Relaxed structures: CuZnHgBSe4

In CuZnHgBSe4, every Se atom was replaced by S or Te. Each began in the structure of CuZnHgBSe4, and the atoms and the lattice relaxed within its symmetry.

CuZnHgBS4 (I-4), relaxed in PBEsol (Quantum ESPRESSO):
{"group": "I-4", "cell": {"a": 5.334, "c": 9.793}, "sites": [["B", "2d", 0, 0.5, 0.75], ["Cu", "2a", 0, 0, 0], ["Hg", "2c", 0, 0.5, 0.25], ["S", "8g", 0.1967, 0.2942, 0.8718], ["Zn", "2b", 0, 0, 0.5]]}

CuZnHgBTe4 (I-4), relaxed in PBEsol (Quantum ESPRESSO):
{"group": "I-4", "cell": {"a": 6.022, "c": 11.343}, "sites": [["B", "2d", 0, 0.5, 0.75], ["Cu", "2a", 0, 0, 0], ["Hg", "2c", 0, 0.5, 0.25], ["Te", "8g", 0.2055, 0.2826, 0.8743], ["Zn", "2b", 0, 0, 0.5]]}

CuZnHgBS4 (I-4), held on the lattice of CuZnHgBSe4, relaxed in HSE06 (VASP):
{"group": "I-4", "cell": {"a": 5.655, "c": 10.551}, "sites": [["B", "2d", 0, 0.5, 0.75], ["Cu", "2a", 0, 0, 0], ["Hg", "2c", 0, 0.5, 0.25], ["S", "8g", 0.1977, 0.6988, 0.6341], ["Zn", "2b", 0, 0, 0.5]]}

CuZnHgBS4 (I-4), held on the lattice of CuZnHgBSe4, relaxed in PBEsol (Quantum ESPRESSO):
{"group": "I-4", "cell": {"a": 5.62, "c": 10.371}, "sites": [["B", "2d", 0, 0.5, 0.75], ["Cu", "2a", 0, 0, 0], ["Hg", "2c", 0, 0.5, 0.25], ["S", "8g", 0.1947, 0.2974, 0.8693], ["Zn", "2b", 0, 0, 0.5]]}

CuZnHgBS4 (I-4), held on the lattice of CuZnHgBSe4, relaxed in r2SCAN (VASP):
{"group": "I-4", "cell": {"a": 5.672, "c": 10.428}, "sites": [["B", "2d", 0, 0.5, 0.75], ["Cu", "2a", 0, 0, 0], ["Hg", "2c", 0, 0.5, 0.25], ["S", "8g", 0.196, 0.3004, 0.8687], ["Zn", "2b", 0, 0, 0.5]]}
